Relaxed structures: RuSi

In RuSi, one Si atom in 16 was replaced by Fe, Cu or Se. All runs used one cell of 32 atoms, in which the atoms and the lattice relaxed.

RuSi (P213), relaxed in vdW-DF2 (VASP):
{"group": "P2_13", "cell": {"a": 4.867}, "sites": [["Ru", "4a", 0.1214, 0.8786, 0.3786], ["Si", "4a", 0.166, 0.666, 0.834]]}

RuSi (P213), relaxed in HSEsol (our DFT code):
{"group": "P2_13", "cell": {"a": 4.657}, "sites": [["Ru", "4a", 0.1296, 0.8704, 0.3704], ["Si", "4a", 0.1621, 0.6621, 0.8379]]}

Fe substituting for Si in RuSi (P213), 1 in 16, spin-polarized, relaxed in r2SCAN (our DFT code):
{"group": "R3", "cell": {"a": 13.285, "c": 8.181}, "sites": [["Fe", "3a", 0, 0, 0.4044], ["Ru", "3a", 0, 0, 0.1039], ["Ru", "9b", 0.002, 0.628, 0.6257], ["Ru", "9b", 0.0055, 0.1284, 0.631], ["Ru", "9b", 0.0419, 0.2123, 0.9609], ["Ru", "9b", 0.1661, 0.3341, 0.4552], ["Ru", "9b", 0.1716, 0.46, 0.9592], ["Si", "9b", 0.0002, 0.5015, 0.4122], ["Si", "9b", 0.0533, 0.8601, 0.1992], ["Si", "9b", 0.0543, 0.3576, 0.1975], ["Si", "9b", 0.1378, 0.1127, 0.8641], ["Si", "9b", 0.1453, 0.6951, 0.1922]]}

Fe substituting for Si in RuSi (P213), 1 in 16, spin-polarized, relaxed in PBEsol (our DFT code):
{"group": "R3", "cell": {"a": 13.234, "c": 8.144}, "sites": [["Fe", "3a", 0, 0, 0.4018], ["Ru", "3a", 0, 0, 0.1022], ["Ru", "9b", 0.0032, 0.6286, 0.6263], ["Ru", "9b", 0.007, 0.1278, 0.6305], ["Ru", "9b", 0.0415, 0.2135, 0.9614], ["Ru", "9b", 0.1661, 0.3344, 0.4529], ["Ru", "9b", 0.1737, 0.4615, 0.961], ["Si", "9b", 0.0531, 0.8597, 0.1997], ["Si", "9b", 0.0537, 0.3569, 0.1987], ["Si", "9b", 0.1376, 0.113, 0.8645], ["Si", "9b", 0.1456, 0.6949, 0.1923], ["Si", "9b", 0.1656, 0.832, 0.7448]]}

Fe substituting for Si in RuSi (P213), 1 in 16, spin-polarized, relaxed in vdW-DF2 (VASP):
{"group": "R3", "cell": {"a": 13.729, "c": 8.467}, "sites": [["Fe", "3a", 0, 0, 0.404], ["Ru", "3a", 0, 0, 0.1061], ["Ru", "9b", 0.0005, 0.1255, 0.629], ["Ru", "9b", 0.0397, 0.7022, 0.9555], ["Ru", "9b", 0.0464, 0.2108, 0.9582], ["Ru", "9b", 0.1648, 0.3343, 0.4643], ["Ru", "9b", 0.1685, 0.4585, 0.9571], ["Si", "9b", 0.0001, 0.5028, 0.4162], ["Si", "9b", 0.0538, 0.8634, 0.1999], ["Si", "9b", 0.0563, 0.3591, 0.1974], ["Si", "9b", 0.139, 0.1106, 0.8641], ["Si", "9b", 0.1445, 0.6927, 0.1882]]}

Fe substituting for Si in RuSi (P213), 1 in 16, spin-polarized, relaxed in HSEsol (our DFT code):
{"group": "R3", "cell": {"a": 13.162, "c": 8.103}, "sites": [["Fe", "3a", 0, 0, 0.4048], ["Ru", "3a", 0, 0, 0.1049], ["Ru", "9b", 0.0023, 0.6277, 0.6262], ["Ru", "9b", 0.0052, 0.1284, 0.6307], ["Ru", "9b", 0.0417, 0.2119, 0.9606], ["Ru", "9b", 0.166, 0.3336, 0.4551], ["Ru", "9b", 0.1711, 0.4597, 0.9591], ["Si", "9b", 0.0003, 0.5015, 0.4121], ["Si", "9b", 0.0535, 0.8596, 0.1985], ["Si", "9b", 0.054, 0.3575, 0.1974], ["Si", "9b", 0.1378, 0.1128, 0.8639], ["Si", "9b", 0.1449, 0.6956, 0.1932]]}

Cu substituting for Si in RuSi (P213), 1 in 16, relaxed in r2SCAN (our DFT code):
{"group": "R3", "cell": {"a": 13.261, "c": 8.189}, "sites": [["Cu", "3a", 0, 0, 0.3994], ["Ru", "3a", 0, 0, 0.1008], ["Ru", "9b", 0.0017, 0.628, 0.6252], ["Ru", "9b", 0.0066, 0.1278, 0.6337], ["Ru", "9b", 0.0418, 0.213, 0.9607], ["Ru", "9b", 0.1659, 0.3339, 0.4552], ["Ru", "9b", 0.17, 0.4584, 0.9584], ["Si", "9b", 0.0006, 0.5019, 0.4115], ["Si", "9b", 0.0531, 0.8613, 0.2009], ["Si", "9b", 0.0559, 0.3585, 0.1982], ["Si", "9b", 0.137, 0.1125, 0.8652], ["Si", "9b", 0.1471, 0.6955, 0.1911]]}

Cu substituting for Si in RuSi (P213), 1 in 16, relaxed in PBEsol (our DFT code):
{"group": "R3", "cell": {"a": 13.217, "c": 8.163}, "sites": [["Cu", "3a", 0, 0, 0.3996], ["Ru", "3a", 0, 0, 0.1004], ["Ru", "9b", 0.0026, 0.6283, 0.626], ["Ru", "9b", 0.0076, 0.1282, 0.6338], ["Ru", "9b", 0.0412, 0.2135, 0.9609], ["Ru", "9b", 0.1662, 0.334, 0.4538], ["Ru", "9b", 0.1708, 0.4591, 0.9588], ["Si", "9b", 0.0003, 0.5017, 0.4108], ["Si", "9b", 0.0528, 0.8608, 0.2006], ["Si", "9b", 0.0555, 0.3582, 0.1982], ["Si", "9b", 0.1369, 0.1129, 0.8652], ["Si", "9b", 0.1473, 0.6958, 0.1918]]}

Cu substituting for Si in RuSi (P213), 1 in 16, relaxed in vdW-DF2 (VASP):
{"group": "R3", "cell": {"a": 13.709, "c": 8.49}, "sites": [["Cu", "3a", 0, 0, 0.399], ["Ru", "3a", 0, 0, 0.1018], ["Ru", "9b", 0.0008, 0.1252, 0.6329], ["Ru", "9b", 0.0401, 0.7019, 0.955], ["Ru", "9b", 0.0465, 0.2117, 0.9581], ["Ru", "9b", 0.1649, 0.3339, 0.4653], ["Ru", "9b", 0.1663, 0.4567, 0.9556], ["Si", "9b", 0.0004, 0.5028, 0.4154], ["Si", "9b", 0.0537, 0.8645, 0.2002], ["Si", "9b", 0.0582, 0.3605, 0.1976], ["Si", "9b", 0.1381, 0.1105, 0.8652], ["Si", "9b", 0.1463, 0.6933, 0.1878]]}

Cu substituting for Si in RuSi (P213), 1 in 16, relaxed in HSE06 (our DFT code):
{"group": "R3", "cell": {"a": 13.203, "c": 8.154}, "sites": [["Cu", "3a", 0, 0, 0.399], ["Ru", "3a", 0, 0, 0.1006], ["Ru", "9b", 0.0014, 0.6273, 0.6255], ["Ru", "9b", 0.006, 0.128, 0.6337], ["Ru", "9b", 0.042, 0.2128, 0.9605], ["Ru", "9b", 0.1659, 0.3336, 0.4563], ["Ru", "9b", 0.169, 0.4578, 0.9576], ["Si", "9b", 0.0006, 0.5013, 0.4112], ["Si", "9b", 0.0528, 0.8612, 0.2009], ["Si", "9b", 0.0559, 0.3585, 0.1976], ["Si", "9b", 0.1369, 0.1123, 0.8651], ["Si", "9b", 0.1472, 0.6958, 0.1918]]}

Se substituting for Si in RuSi (P213), 1 in 16, relaxed in r2SCAN (our DFT code):
{"group": "R3", "cell": {"a": 13.378, "c": 8.185}, "sites": [["Ru", "3a", 0, 0, 0.1228], ["Ru", "9b", 0.0035, 0.504, 0.1215], ["Ru", "9b", 0.0045, 0.6228, 0.6279], ["Ru", "9b", 0.0372, 0.2083, 0.9564], ["Ru", "9b", 0.1261, 0.0011, 0.6274], ["Ru", "9b", 0.1655, 0.4568, 0.9572], ["Se", "3a", 0, 0, 0.4176], ["Si", "9b", 0.0003, 0.4986, 0.4117], ["Si", "9b", 0.054, 0.359, 0.1939], ["Si", "9b", 0.0563, 0.8564, 0.1894], ["Si", "9b", 0.1367, 0.6994, 0.2027], ["Si", "9b", 0.1398, 0.1154, 0.865]]}

Se substituting for Si in RuSi (P213), 1 in 16, relaxed in PBEsol (our DFT code):
{"group": "R3", "cell": {"a": 13.323, "c": 8.151}, "sites": [["Ru", "3a", 0, 0, 0.1207], ["Ru", "9b", 0.0002, 0.1253, 0.6281], ["Ru", "9b", 0.0039, 0.5034, 0.1196], ["Ru", "9b", 0.0056, 0.6241, 0.6276], ["Ru", "9b", 0.037, 0.2089, 0.9573], ["Ru", "9b", 0.1677, 0.4578, 0.9586], ["Se", "3a", 0, 0, 0.4162], ["Si", "9b", 0.0003, 0.4988, 0.4111], ["Si", "9b", 0.0539, 0.3581, 0.1948], ["Si", "9b", 0.0557, 0.8563, 0.1907], ["Si", "9b", 0.1377, 0.6993, 0.2014], ["Si", "9b", 0.1395, 0.1154, 0.8652]]}

Se substituting for Si in RuSi (P213), 1 in 16, relaxed in vdW-DF2 (VASP):
{"group": "R3", "cell": {"a": 13.881, "c": 8.497}, "sites": [["Ru", "3a", 0, 0, 0.1211], ["Ru", "9b", 0.0024, 0.5051, 0.1335], ["Ru", "9b", 0.0406, 0.2064, 0.9524], ["Ru", "9b", 0.0484, 0.7116, 0.9593], ["Ru", "9b", 0.1311, 0.0072, 0.6262], ["Ru", "9b", 0.1574, 0.4544, 0.952], ["Se", "3a", 0, 0, 0.4227], ["Si", "9b", 0.0545, 0.3628, 0.1902], ["Si", "9b", 0.0568, 0.8596, 0.1865], ["Si", "9b", 0.1342, 0.6984, 0.2039], ["Si", "9b", 0.1404, 0.1137, 0.8648], ["Si", "9b", 0.1649, 0.3334, 0.7499]]}

Se substituting for Si in RuSi (P213), 1 in 16, relaxed in HSE06 (our DFT code):
{"group": "R3", "cell": {"a": 13.317, "c": 8.131}, "sites": [["Ru", "3a", 0, 0, 0.1267], ["Ru", "9b", 0.0027, 0.5042, 0.1215], ["Ru", "9b", 0.0047, 0.6213, 0.6287], ["Ru", "9b", 0.037, 0.2073, 0.9569], ["Ru", "9b", 0.1272, 0.0009, 0.6258], ["Ru", "9b", 0.1647, 0.4565, 0.9564], ["Se", "3a", 0, 0, 0.4191], ["Si", "9b", 0.0006, 0.499, 0.4116], ["Si", "9b", 0.0534, 0.3593, 0.1936], ["Si", "9b", 0.0559, 0.8556, 0.1903], ["Si", "9b", 0.1361, 0.6988, 0.2034], ["Si", "9b", 0.1396, 0.1155, 0.8634]]}
